Crystal record: CaSc2In4 (I4/mmm)

This crystal was derived from CaTi2Ga4 (I4/mmm) by replacing Ga by In, then replacing Ti by Sc.

r2SCAN: meta-GGA DFT (our DFT code), gave the structure
PBEsol: plane-wave DFT (our DFT code), relaxed for itself
PET-OMat-S: machine-learned potential, relaxed for itself
LDA: all-electron DFT (FLEUR), at the r2SCAN geometry

Computing times, on virtual CPUs of a shared AMD EPYC server
Method | k-points | One run
r2SCAN (our DFT code) | 8×8×8 | 57 s on 1 CPU
PBEsol (our DFT code) | 8×8×8 | 38 s on 1 CPU
LDA (FLEUR) | 8×8×8 | not given
r2SCAN+rVV10 (our DFT code) | 8×8×8 | 41 s on 1 CPU
PET-OMat-S | n/a | under 1 s on 1 CPU
One run is the wall time to compute the 7-atom cell from scratch, at fixed geometry with those k-points, plus any analysis of its bands, orbitals and charges, which differs between methods.

The density of states is a broadened average over interpolated bands, and can be 20% or more from the value at the Fermi level itself.

The crystal is tetragonal (I4/mmm). Its primitive cell in fractional coordinates:
a, b, c = 6.126, 6.126, 6.126 Å; α, β, γ = 105.21°, 105.21°, 118.38°
Ca 0 0 0
Sc 0.75 0.25 0.5
Sc 0.25 0.75 0.5
In 0.299 0.299 0.5979
In 0.701 0.701 0.4021
In 0.299 0.701 0
In 0.701 0.299 0

At 0 K, PBEsol finds no imaginary vibration at the zone centre.

Property | Method and value
Formation energy (eV/atom) | r2SCAN gives −0.530, PBEsol gives −0.464, PET-OMat-S gives −0.433
Volume per atom (Å³) | r2SCAN gives 24.81, PBEsol gives 24.04, PET-OMat-S gives 25.22
Bulk modulus (GPa) | r2SCAN gives 59, PBEsol gives 60, PET-OMat-S gives 52
Density of states at E_F (states/eV per atom) | r2SCAN gives 0.74, PBEsol gives 0.84, LDA gives 0.85
Shear modulus (GPa) | r2SCAN gives 33, PBEsol gives 34, PET-OMat-S gives 30
Debye temperature from elasticity (K) | r2SCAN gives 276, PBEsol gives 276, PET-OMat-S gives 262
Highest phonon at Γ (cm⁻¹) | PBEsol gives 234, PET-OMat-S gives 239

It has no band gap in r2SCAN, and the states at the Fermi level are mainly Sc d and In p.